Computed properties of ZnInGaSe2STe (P1)

ZnInGaSe2STe was derived from ZnInGaSe3Te (P1) by replacing 33.3% of the Se by S in an ordered pattern.

r2SCAN: meta-GGA DFT (our DFT code), gave the structure
HSE06: hybrid DFT (VASP), at the r2SCAN geometry
PBEsol: plane-wave DFT (our DFT code), relaxed for itself
DD-RSH-CAM+SOC: dielectric-dependent hybrid DFT (our DFT code), at the r2SCAN geometry

Computing times, on virtual CPUs of a shared AMD EPYC server
Method | k-points | One run
r2SCAN (our DFT code) | 5×5×5 | 2.4 min on 1 CPU
PBEsol (our DFT code) | 5×5×5 | 83 s on 1 CPU
r2SCAN+D3(BJ) (GPAW) | 5×5×5 | not given
HSE06 (VASP) | 3×3×3 | not given
DD-RSH-CAM+SOC (our DFT code) | 3×3×3 | 7.2 min on 2 CPUs
DD-RSH-CAM (VASP) | 3×3×3 | not given
One run is the wall time to compute the 7-atom cell from scratch, at fixed geometry with those k-points, plus any analysis of its bands, orbitals and charges, which differs between methods. One run of DD-RSH-CAM+SOC (our DFT code) leaves out the run for its permittivity. One run of DD-RSH-CAM (VASP) leaves out the run for its permittivity.

The formation energy's elemental references include the S8 molecule. DD-RSH-CAM is a range-separated dielectric-dependent hybrid on PBE, with full exact exchange at short range and a share 1/ε∞ at long range. Its range is here the published mean, and isn't fitted. By the cell's electronic permittivity in r2SCAN, 1/ε∞ is 14.6%.

The crystal is triclinic (P1). Its primitive cell in fractional coordinates:
a, b, c = 5.851, 5.803, 6.793 Å; α, β, γ = 113.83°, 113.19°, 92.12°
Zn 0.9999 0.0033 0.9909
Ga 0.2525 0.7828 0.5186
S 0.121 0.1148 0.7441
Se 0.3694 0.9136 0.2684
Se 0.6148 0.6402 0.7288
In 0.4839 0.5119 0.003
Te 0.88 0.3727 0.292

Zn has 1 S at 2.35, 2 Se at 2.48 and 1 Te at 2.64 Å; In has 1 S at 2.52, 2 Se at 2.61 and 1 Te at 2.78 Å; Ga has 1 S at 2.30, 2 Se at 2.42 to 2.43 and 1 Te at 2.61 Å.

Property | Method and value
Band gap (eV) | r2SCAN gives 1.63, HSE06 gives 2.07, PBEsol gives 1.12, DD-RSH-CAM+SOC gives 2.26
Formation energy (eV/atom) | r2SCAN gives −0.706, PBEsol gives −0.539
Volume per atom (Å³) | r2SCAN gives 26.94, PBEsol gives 26.07
Mean static permittivity | r2SCAN gives 10.2
Bulk modulus (GPa) | PBEsol gives 37
Harmonic-mean electron mass (m_e) | r2SCAN gives 0.174, PBEsol gives 0.136

In r2SCAN the gap is direct; the valence edge is mainly Te p and Se p.

At 0 K, r2SCAN finds no imaginary vibration at the zone centre.